Relaxed structures: Sr5Ag2Zn

In Sr5Ag2Zn, one Sr atom in 20 (9-fold site) was replaced by K or Y. All runs used one cell of 32 atoms, in which the atoms and the lattice relaxed.

Sr5Ag2Zn (Fmmm), relaxed in r2SCAN:
{"group": "Fmmm", "cell": {"a": 12.009, "b": 12.03, "c": 15.942}, "sites": [["Ag", "8g", 0.119, 0, 0], ["Ag", "8h", 0, 0.1187, 0.5], ["Sr", "8e", 0.25, 0.25, 0], ["Sr", "16m", 0, 0.1704, 0.1438], ["Sr", "16n", 0.1704, 0, 0.3563], ["Zn", "8f", 0.25, 0.25, 0.25]]}

Sr5Ag2Zn (Fmmm), relaxed in PBEsol:
{"group": "Fmmm", "cell": {"a": 11.821, "b": 11.843, "c": 15.648}, "sites": [["Ag", "8g", 0.1199, 0, 0], ["Ag", "8h", 0, 0.1197, 0.5], ["Sr", "8e", 0.25, 0.25, 0], ["Sr", "16m", 0, 0.1698, 0.1436], ["Sr", "16n", 0.1699, 0, 0.3565], ["Zn", "8f", 0.25, 0.25, 0.25]]}

Sr5Ag2Zn (Fmmm), relaxed in HSE06:
{"group": "Fmmm", "cell": {"a": 12.159, "b": 12.189, "c": 16.142}, "sites": [["Ag", "8g", 0.1198, 0, 0], ["Ag", "8h", 0, 0.1193, 0.5], ["Sr", "8e", 0.25, 0.25, 0], ["Sr", "16m", 0, 0.1694, 0.1438], ["Sr", "16n", 0.1695, 0, 0.3564], ["Zn", "8f", 0.25, 0.25, 0.25]]}

Sr5Ag2Zn (Fmmm), relaxed in HSE12s:
{"group": "Fmmm", "cell": {"a": 12.204, "b": 12.232, "c": 16.191}, "sites": [["Ag", "8g", 0.1199, 0, 0], ["Ag", "8h", 0, 0.1194, 0.5], ["Sr", "8e", 0.25, 0.25, 0], ["Sr", "16m", 0, 0.1691, 0.1439], ["Sr", "16n", 0.1693, 0, 0.3563], ["Zn", "8f", 0.25, 0.25, 0.25]]}

K substituting for Sr (9-fold site) in Sr5Ag2Zn (Fmmm), 1 in 20, relaxed in r2SCAN:
32
Lattice="-4.2551 4.2469 -7.9863 4.2469 -4.2551 -7.9863 -8.5207 -8.5207 -0.0086" pbc="T T T"
Sr -5.721 -7.096 -13.698
Sr -2.791 -1.451 -13.682
Zn -8.525 -8.522 -12.007
Zn -4.165 -4.326 -11.883
Sr -5.734 -9.985 -10.309
Sr -2.829 -7.08 -10.305
Sr -7.063 -5.744 -10.261
Sr -1.449 -2.803 -10.279
Sr -5.717 -1.466 -10.277
Sr -2.805 1.446 -10.294
Ag -3.29 -9.568 -8.041
Sr -0.053 -8.488 -7.982
Ag -5.317 -7.541 -8.041
Ag -9.533 -5.282 -7.998
Ag -0.98 -5.231 -8.047
Sr -4.237 -4.304 -7.982
Ag -7.505 -3.254 -8.008
Ag 1.023 -3.228 -7.98
Ag -3.252 -1.027 -7.999
Sr -0.009 -0.006 -7.988
Ag -5.278 0.999 -7.999
Sr -5.709 -9.96 -5.712
Sr -7.092 -5.717 -5.712
Sr -1.446 -2.787 -5.696
Sr -5.715 -1.464 -5.715
Sr -2.812 1.439 -5.708
K -2.824 -7.075 -5.623
Zn -8.518 -8.521 -4.021
Zn -4.322 -4.161 -3.897
Sr -5.74 -7.059 -2.274
Sr -2.799 -1.445 -2.293
Sr -0.002 -0.005 -0.002

K substituting for Sr (9-fold site) in Sr5Ag2Zn (Fmmm), 1 in 20, relaxed in PBEsol:
32
Lattice="-4.1897 4.1769 -7.8458 4.1769 -4.1897 -7.8458 -8.3854 -8.3854 -0.0134" pbc="T T T"
Sr -5.632 -6.991 -13.466
Sr -2.758 -1.429 -13.451
Zn -8.396 -8.39 -11.795
Zn -4.104 -4.259 -11.675
Sr -5.638 -9.821 -10.128
Sr -2.791 -6.974 -10.12
Sr -6.957 -5.649 -10.085
Sr -1.424 -2.763 -10.097
Sr -5.622 -1.438 -10.091
Sr -2.768 1.415 -10.106
Ag -3.231 -9.423 -7.902
Ag -5.24 -7.415 -7.902
Ag -9.39 -5.206 -7.864
Ag -0.979 -5.162 -7.909
Ag -7.381 -3.197 -7.869
Ag -3.196 -1.021 -7.858
Sr -0.01 -0.007 -7.853
Ag -5.204 0.988 -7.858
Sr -0.055 -8.357 -7.846
Sr -4.174 -4.238 -7.846
Ag 1.01 -3.173 -7.843
Sr -5.618 -9.802 -5.622
Sr -6.985 -5.625 -5.62
Sr -1.422 -2.752 -5.605
Sr -5.624 -1.441 -5.62
Sr -2.772 1.411 -5.614
K -2.786 -6.969 -5.516
Zn -8.384 -8.389 -3.949
Zn -4.252 -4.098 -3.829
Sr -2.757 -1.417 -2.251
Sr -5.643 -6.951 -2.239
Sr 0 -0.003 -0.007

K substituting for Sr (9-fold site) in Sr5Ag2Zn (Fmmm), 1 in 20, relaxed in HSE06:
32
Lattice="-4.3116 4.3052 -8.0821 4.3052 -4.3116 -8.0821 -8.6387 -8.6387 -0.0067" pbc="T T T"
Sr -5.793 -7.205 -13.862
Sr -2.831 -1.457 -13.85
Zn -8.642 -8.639 -12.141
Zn -4.223 -4.383 -12.027
Sr -5.804 -10.113 -10.428
Sr -2.879 -7.188 -10.429
Sr -7.169 -5.814 -10.381
Sr -1.461 -2.849 -10.401
Sr -5.781 -1.473 -10.394
Sr -2.851 1.457 -10.415
Ag -3.327 -9.706 -8.137
Sr -0.052 -8.605 -8.077
Ag -5.398 -7.635 -8.137
Ag -9.669 -5.361 -8.094
Ag -1.001 -5.309 -8.143
Sr -4.296 -4.36 -8.077
Ag -7.602 -3.294 -8.1
Ag 1.039 -3.269 -8.079
Ag -3.286 -1.046 -8.094
Sr -0.007 -0.005 -8.09
Ag -5.354 1.022 -8.094
Sr -5.782 -10.09 -5.78
Sr -7.202 -5.79 -5.779
Sr -1.454 -2.827 -5.768
Sr -5.783 -1.474 -5.785
Sr -2.856 1.452 -5.777
K -2.872 -7.181 -5.681
Zn -8.636 -8.639 -4.059
Zn -4.38 -4.219 -3.945
Sr -5.81 -7.165 -2.299
Sr -2.846 -1.458 -2.319
Sr -0.002 -0.004 -0.008

K substituting for Sr (9-fold site) in Sr5Ag2Zn (Fmmm), 1 in 20, relaxed in HSE12s:
32
Lattice="-4.3273 4.3222 -8.1073 4.3222 -4.3273 -8.1073 -8.6694 -8.6694 -0.0053" pbc="T T T"
Sr -5.81 -7.232 -13.901
Sr -2.84 -1.458 -13.891
Zn -8.672 -8.668 -12.175
Zn -4.239 -4.396 -12.068
Sr -5.822 -10.146 -10.459
Sr -2.89 -7.215 -10.463
Sr -7.195 -5.831 -10.413
Sr -1.465 -2.861 -10.435
Sr -5.8 -1.475 -10.428
Sr -2.863 1.461 -10.448
Ag -3.336 -9.741 -8.16
Ag -5.416 -7.661 -8.16
Ag -1.005 -5.329 -8.167
Sr -0.05 -8.636 -8.101
Ag -9.704 -5.379 -8.118
Sr -4.312 -4.374 -8.101
Ag -7.629 -3.304 -8.124
Ag 1.044 -3.281 -8.105
Ag -3.297 -1.049 -8.118
Sr -0.006 -0.004 -8.116
Ag -5.374 1.027 -8.118
Sr -5.8 -10.125 -5.796
Sr -7.229 -5.808 -5.794
Sr -1.456 -2.838 -5.784
Sr -5.801 -1.477 -5.801
Sr -2.868 1.457 -5.793
K -2.884 -7.209 -5.7
Zn -8.665 -8.669 -4.068
Zn -4.393 -4.236 -3.961
Sr -5.828 -7.192 -2.306
Sr -2.858 -1.462 -2.328
Sr -0.002 -0.004 -0.008

Y substituting for Sr (9-fold site) in Sr5Ag2Zn (Fmmm), 1 in 20, relaxed in r2SCAN:
32
Lattice="-4.216 4.2401 -7.9158 4.2401 -4.216 -7.9158 -8.4613 -8.4613 0.0252" pbc="T T T"
Sr -4.217 -4.205 -15.688
Sr -5.678 -6.999 -13.519
Sr -2.768 -1.39 -13.543
Zn -4.438 -4.101 -12.144
Zn -8.441 -8.439 -11.803
Sr -5.701 -1.473 -10.258
Sr -6.973 -5.593 -10.21
Sr -1.467 -2.815 -10.174
Sr -2.782 1.446 -10.186
Sr -5.63 -9.858 -10.139
Sr -2.772 -7 -10.14
Sr -8.435 -8.441 -7.926
Ag -9.452 -5.224 -7.909
Ag -7.442 -3.214 -7.865
Ag 1.004 -3.224 -7.927
Ag -3.221 -1.006 -7.908
Ag -5.234 1.007 -7.908
Ag -3.158 -9.388 -7.811
Ag -5.16 -7.386 -7.811
Ag -1.055 -5.283 -7.799
Sr -4.217 -4.229 -7.773
Y -2.76 -6.988 -5.698
Sr -5.618 -9.846 -5.581
Sr -7.011 -5.69 -5.604
Sr -1.402 -2.78 -5.627
Sr -5.661 -1.433 -5.605
Sr -2.781 1.447 -5.614
Zn -4.113 -4.45 -4.228
Zn -8.451 -8.453 -3.887
Sr -5.605 -6.985 -2.295
Sr -2.827 -1.479 -2.259
Sr -8.453 -8.447 -0.011

Y substituting for Sr (9-fold site) in Sr5Ag2Zn (Fmmm), 1 in 20, relaxed in PBEsol:
32
Lattice="-4.1513 4.1829 -7.762 4.1829 -4.1513 -7.762 -8.3352 -8.3352 0.0332" pbc="T T T"
Sr -4.139 -4.138 -15.396
Sr -5.573 -6.892 -13.25
Sr -2.722 -1.363 -13.28
Zn -4.354 -4.038 -11.892
Zn -8.306 -8.309 -11.576
Sr -5.612 -1.445 -10.056
Sr -6.876 -5.506 -9.996
Sr -1.433 -2.773 -9.971
Sr -2.745 1.422 -9.986
Sr -5.537 -9.704 -9.926
Sr -2.728 -6.895 -9.935
Ag 1.004 -3.163 -7.764
Ag -3.163 -0.992 -7.757
Ag -5.159 1.004 -7.757
Ag -3.1 -9.258 -7.656
Sr -8.308 -8.313 -7.749
Ag -5.09 -7.267 -7.656
Ag -9.318 -5.151 -7.743
Ag -7.321 -3.154 -7.708
Ag -1.036 -5.203 -7.646
Sr -4.153 -4.154 -7.634
Y -2.721 -6.888 -5.604
Sr -5.524 -9.691 -5.465
Sr -6.908 -5.589 -5.488
Sr -1.378 -2.738 -5.518
Sr -5.566 -1.399 -5.496
Sr -2.742 1.425 -5.509
Zn -4.054 -4.37 -4.13
Zn -8.325 -8.322 -3.814
Sr -5.522 -6.892 -2.234
Sr -2.788 -1.449 -2.209
Sr -8.329 -8.323 0.013

Y substituting for Sr (9-fold site) in Sr5Ag2Zn (Fmmm), 1 in 20, relaxed in HSE06:
32
Lattice="-4.2652 4.2923 -8.0155 4.2923 -4.2652 -8.0155 -8.5706 -8.5706 0.0285" pbc="T T T"
Sr -4.268 -4.258 -15.899
Sr -5.734 -7.087 -13.686
Sr -2.816 -1.409 -13.711
Zn -4.498 -4.155 -12.296
Zn -8.546 -8.54 -11.969
Sr -5.771 -1.492 -10.397
Sr -5.694 -9.972 -10.266
Sr -2.813 -7.091 -10.266
Sr -7.072 -5.663 -10.335
Sr -1.473 -2.853 -10.298
Sr -2.826 1.453 -10.313
Sr -8.542 -8.549 -8.002
Ag -9.576 -5.297 -8.003
Ag -7.531 -3.252 -7.965
Ag 1.025 -3.253 -8.019
Ag -3.257 -1.027 -8.007
Ag -5.306 1.022 -8.007
Ag -3.194 -9.506 -7.902
Ag -5.227 -7.473 -7.902
Ag -1.076 -5.354 -7.888
Sr -4.271 -4.281 -7.883
Y -2.801 -7.08 -5.782
Sr -7.1 -5.747 -5.671
Sr -1.422 -2.83 -5.695
Sr -5.722 -1.444 -5.668
Sr -2.822 1.456 -5.687
Sr -5.677 -9.955 -5.642
Zn -4.169 -4.511 -4.281
Zn -8.554 -8.56 -3.953
Sr -5.677 -7.086 -2.319
Sr -2.866 -1.487 -2.283
Sr -8.563 -8.555 0.014

Y substituting for Sr (9-fold site) in Sr5Ag2Zn (Fmmm), 1 in 20, relaxed in HSE12s:
32
Lattice="-4.2816 4.3054 -8.0401 4.3054 -4.2816 -8.0401 -8.6015 -8.6015 0.0249" pbc="T T T"
Sr -4.287 -4.277 -15.955
Sr -2.834 -1.418 -13.753
Sr -5.755 -7.116 -13.731
Zn -4.507 -4.177 -12.322
Zn -8.581 -8.575 -12.012
Sr -7.104 -5.685 -10.371
Sr -5.791 -1.497 -10.427
Sr -5.715 -10.009 -10.304
Sr -2.826 -7.12 -10.302
Sr -1.477 -2.865 -10.334
Sr -2.84 1.454 -10.347
Sr -8.575 -8.582 -8.029
Ag -9.612 -5.319 -8.03
Ag -7.559 -3.265 -7.992
Ag 1.028 -3.265 -8.043
Ag -3.269 -1.033 -8.034
Ag -5.327 1.025 -8.034
Ag -3.208 -9.542 -7.929
Ag -5.249 -7.502 -7.929
Ag -1.081 -5.375 -7.917
Sr -4.289 -4.299 -7.915
Y -2.814 -7.108 -5.796
Sr -5.696 -9.99 -5.663
Sr -7.128 -5.767 -5.691
Sr -1.43 -2.846 -5.713
Sr -5.742 -1.449 -5.686
Sr -2.836 1.457 -5.705
Zn -4.189 -4.518 -4.282
Zn -8.587 -8.593 -3.972
Sr -5.697 -7.116 -2.331
Sr -2.877 -1.489 -2.294
Sr -8.594 -8.587 0.011
